Relaxed structures: SrAu2In

In SrAu2In, one In atom in 8 was replaced by Cd, Sn or Pb. All runs used one cell of 32 atoms, in which the atoms and the lattice relaxed.

SrAu2In (R-3m), relaxed in PBEsol:
{"group": "R-3m", "cell": {"a": 4.736, "c": 15.173}, "sites": [["Au", "6c", 0, 0, 0.2092], ["In", "3b", 0, 0, 0.5], ["Sr", "3a", 0, 0, 0]]}

SrAu2In (R-3m), relaxed in r2SCAN+rVV10:
{"group": "R-3m", "cell": {"a": 4.74, "c": 15.278}, "sites": [["Au", "6c", 0, 0, 0.2106], ["In", "3b", 0, 0, 0.5], ["Sr", "3a", 0, 0, 0]]}

SrAu2In (R-3m), relaxed in HSE06:
{"group": "R-3m", "cell": {"a": 4.786, "c": 15.623}, "sites": [["Au", "6c", 0, 0, 0.2058], ["In", "3b", 0, 0, 0.5], ["Sr", "3a", 0, 0, 0]]}

SrAu2In (R-3m), relaxed in HISS:
{"group": "R-3m", "cell": {"a": 4.773, "c": 15.731}, "sites": [["Au", "6c", 0, 0, 0.2038], ["In", "3b", 0, 0, 0.5], ["Sr", "3a", 0, 0, 0]]}

Cd substituting for In in SrAu2In (R-3m), 1 in 8, relaxed in r2SCAN:
{"group": "R-3m", "cell": {"a": 9.52, "c": 30.955}, "sites": [["Au", "6c", 0, 0, 0.1455], ["Au", "6c", 0, 0, 0.3564], ["Au", "18h", 0, 0.5, 0.145], ["Au", "18h", 0, 0.5, 0.6454], ["Cd", "3a", 0, 0, 0], ["In", "3b", 0, 0, 0.5], ["In", "9d", 0, 0.5, 0.5], ["In", "9e", 0, 0.5, 0], ["Sr", "6c", 0, 0, 0.2505], ["Sr", "18h", 0.0014, 0.5007, 0.7499]]}

Cd substituting for In in SrAu2In (R-3m), 1 in 8, relaxed in PBEsol:
{"group": "R-3m", "cell": {"a": 9.468, "c": 30.338}, "sites": [["Au", "6c", 0, 0, 0.1442], ["Au", "6c", 0, 0, 0.354], ["Au", "18h", 0.0001, 0.5, 0.6453], ["Au", "18h", 0.0003, 0.5001, 0.1459], ["Cd", "3b", 0, 0, 0.5], ["In", "3a", 0, 0, 0], ["In", "9d", 0, 0.5, 0.5], ["In", "9e", 0, 0.5, 0], ["Sr", "6c", 0, 0, 0.2493], ["Sr", "18h", 0.0019, 0.5009, 0.2498]]}

Cd substituting for In in SrAu2In (R-3m), 1 in 8, relaxed in HSE06:
{"group": "R-3m", "cell": {"a": 9.583, "c": 31.102}, "sites": [["Au", "6c", 0, 0, 0.1457], ["Au", "6c", 0, 0, 0.3527], ["Au", "18h", 0.0001, 0.5, 0.6469], ["Au", "18h", 0.0004, 0.5002, 0.8527], ["Cd", "3b", 0, 0, 0.5], ["In", "3a", 0, 0, 0], ["In", "9d", 0, 0.5, 0.5], ["In", "9e", 0, 0.5, 0], ["Sr", "6c", 0, 0, 0.2493], ["Sr", "18h", 0.0015, 0.5007, 0.2497]]}

Cd substituting for In in SrAu2In (R-3m), 1 in 8, relaxed in HISS:
{"group": "R-3m", "cell": {"a": 9.554, "c": 31.334}, "sites": [["Au", "6c", 0, 0, 0.1483], ["Au", "6c", 0, 0, 0.3531], ["Au", "18h", 0.0001, 0.5, 0.148], ["Au", "18h", 0.0007, 0.5004, 0.3516], ["Cd", "3a", 0, 0, 0], ["In", "3b", 0, 0, 0.5], ["In", "9d", 0, 0.5, 0.5], ["In", "9e", 0, 0.5, 0], ["Sr", "6c", 0, 0, 0.2506], ["Sr", "18h", 0.0013, 0.5006, 0.7498]]}

Sn substituting for In in SrAu2In (R-3m), 1 in 8, relaxed in r2SCAN:
{"group": "R-3m", "cell": {"a": 9.517, "c": 31.056}, "sites": [["Au", "6c", 0, 0, 0.1452], ["Au", "6c", 0, 0, 0.3543], ["Au", "18h", 0.0003, 0.5002, 0.6453], ["Au", "18h", 0.002, 0.501, 0.8556], ["In", "3a", 0, 0, 0], ["In", "9d", 0, 0.5, 0.5], ["In", "9e", 0, 0.5, 0], ["Sn", "3b", 0, 0, 0.5], ["Sr", "6c", 0, 0, 0.2504], ["Sr", "18h", 0.0019, 0.5009, 0.2502]]}

Sn substituting for In in SrAu2In (R-3m), 1 in 8, relaxed in PBEsol:
{"group": "R-3m", "cell": {"a": 9.468, "c": 30.366}, "sites": [["Au", "6c", 0, 0, 0.1455], ["Au", "6c", 0, 0, 0.3545], ["Au", "18h", 0.0002, 0.5001, 0.1453], ["Au", "18h", 0.0017, 0.5008, 0.3556], ["In", "3b", 0, 0, 0.5], ["In", "9d", 0, 0.5, 0.5], ["In", "9e", 0, 0.5, 0], ["Sn", "3a", 0, 0, 0], ["Sr", "6c", 0, 0, 0.2495], ["Sr", "18h", 0.0013, 0.5007, 0.7502]]}

Sn substituting for In in SrAu2In (R-3m), 1 in 8, relaxed in HSE06:
{"group": "R-3m", "cell": {"a": 9.56, "c": 31.318}, "sites": [["Au", "6c", 0, 0, 0.147], ["Au", "6c", 0, 0, 0.3531], ["Au", "18h", 0.0002, 0.5001, 0.1468], ["Au", "18h", 0.0016, 0.5008, 0.3538], ["In", "3b", 0, 0, 0.5], ["In", "9d", 0, 0.5, 0.5], ["In", "9e", 0, 0.5, 0], ["Sn", "3a", 0, 0, 0], ["Sr", "6c", 0, 0, 0.2495], ["Sr", "18h", 0.0021, 0.501, 0.7503]]}

Sn substituting for In in SrAu2In (R-3m), 1 in 8, relaxed in HISS:
{"group": "R-3m", "cell": {"a": 9.523, "c": 31.654}, "sites": [["Au", "6c", 0, 0, 0.1484], ["Au", "6c", 0, 0, 0.3518], ["Au", "18h", 0.0001, 0.5001, 0.648], ["Au", "18h", 0.0013, 0.5006, 0.8524], ["In", "3a", 0, 0, 0], ["In", "9d", 0, 0.5, 0.5], ["In", "9e", 0, 0.5, 0], ["Sn", "3b", 0, 0, 0.5], ["Sr", "6c", 0, 0, 0.2506], ["Sr", "18h", 0.0015, 0.5007, 0.2505]]}

Pb substituting for In in SrAu2In (R-3m), 1 in 8, relaxed in r2SCAN:
{"group": "R-3m", "cell": {"a": 9.57, "c": 30.801}, "sites": [["Au", "6c", 0, 0, 0.1451], ["Au", "6c", 0, 0, 0.3553], ["Au", "18h", 0.0004, 0.5002, 0.1456], ["Au", "18h", 0.0104, 0.5052, 0.3572], ["In", "3b", 0, 0, 0.5], ["In", "9d", 0, 0.5, 0.5], ["In", "9e", 0, 0.5, 0], ["Pb", "3a", 0, 0, 0], ["Sr", "6c", 0, 0, 0.2488], ["Sr", "18h", 0.0009, 0.5004, 0.7498]]}

Pb substituting for In in SrAu2In (R-3m), 1 in 8, relaxed in PBEsol:
{"group": "R-3m", "cell": {"a": 9.527, "c": 30.004}, "sites": [["Au", "6c", 0, 0, 0.1446], ["Au", "6c", 0, 0, 0.3552], ["Au", "18h", 0.0003, 0.5001, 0.1454], ["Au", "18h", 0.0097, 0.5048, 0.3573], ["In", "3b", 0, 0, 0.5], ["In", "9d", 0, 0.5, 0.5], ["In", "9e", 0, 0.5, 0], ["Pb", "3a", 0, 0, 0], ["Sr", "6c", 0, 0, 0.2488], ["Sr", "18h", 0.0002, 0.5001, 0.7497]]}

Pb substituting for In in SrAu2In (R-3m), 1 in 8, relaxed in r2SCAN+rVV10:
{"group": "R-3m", "cell": {"a": 9.533, "c": 30.266}, "sites": [["Au", "6c", 0, 0, 0.1443], ["Au", "6c", 0, 0, 0.3559], ["Au", "18h", 0.0004, 0.5002, 0.1449], ["Au", "18h", 0.0101, 0.5051, 0.3578], ["In", "3b", 0, 0, 0.5], ["In", "9d", 0, 0.5, 0.5], ["In", "9e", 0, 0.5, 0], ["Pb", "3a", 0, 0, 0], ["Sr", "6c", 0, 0, 0.2488], ["Sr", "18h", 0.0006, 0.5003, 0.7498]]}

Pb substituting for In in SrAu2In (R-3m), 1 in 8, relaxed in HSE06:
{"group": "R-3m", "cell": {"a": 9.613, "c": 31.039}, "sites": [["Au", "6c", 0, 0, 0.1461], ["Au", "6c", 0, 0, 0.3533], ["Au", "18h", 0.0003, 0.5001, 0.6471], ["Au", "18h", 0.0096, 0.5048, 0.8555], ["In", "3a", 0, 0, 0], ["In", "9d", 0, 0.5, 0.5], ["In", "9e", 0, 0.5, 0], ["Pb", "3b", 0, 0, 0.5], ["Sr", "6c", 0, 0, 0.251], ["Sr", "18h", 0.0013, 0.5007, 0.2499]]}

Pb substituting for In in SrAu2In (R-3m), 1 in 8, relaxed in HISS:
{"group": "R-3m", "cell": {"a": 9.574, "c": 31.368}, "sites": [["Au", "6c", 0, 0, 0.1478], ["Au", "6c", 0, 0, 0.3528], ["Au", "18h", 0.0002, 0.5001, 0.1481], ["Au", "18h", 0.009, 0.5045, 0.3541], ["In", "3b", 0, 0, 0.5], ["In", "9d", 0, 0.5, 0.5], ["In", "9e", 0, 0.5, 0], ["Pb", "3a", 0, 0, 0], ["Sr", "6c", 0, 0, 0.2492], ["Sr", "18h", 0.0013, 0.5007, 0.7499]]}
